Relaxed structures: PtS2

Biaxial strain was applied to PtS2 in the (0001) plane. Positive strain is tensile. The atoms and the rest of the lattice relaxed, so that the only stress is the imposed one.

PtS2 (P-3m1), -1% biaxial strain in the (0001) plane, relaxed in PBE+D3(BJ) (GPAW):
{"group": "P-3m1", "cell": {"a": 3.547, "c": 4.728}, "sites": [["Pt", "1a", 0, 0, 0], ["S", "2d", "1/3", "2/3", 0.2598]]}

PtS2 (P-3m1), +1% biaxial strain in the (0001) plane, relaxed in PBE+D3(BJ) (GPAW):
{"group": "P-3m1", "cell": {"a": 3.619, "c": 4.578}, "sites": [["Pt", "1a", 0, 0, 0], ["S", "2d", "1/3", "2/3", 0.2597]]}

PtS2 (P-3m1), +2% biaxial strain in the (0001) plane, relaxed in PBE+D3(BJ) (GPAW):
{"group": "P-3m1", "cell": {"a": 3.655, "c": 4.518}, "sites": [["Pt", "1a", 0, 0, 0], ["S", "2d", "1/3", "2/3", 0.2591]]}

PtS2 (P-3m1), +2% biaxial strain in the (0001) plane, other dimensions held, relaxed in PBE+D3(BJ) (GPAW):
{"group": "P-3m1", "cell": {"a": 3.655, "c": 4.652}, "sites": [["Pt", "1a", 0, 0, 0], ["S", "2d", "1/3", "2/3", 0.2527]]}
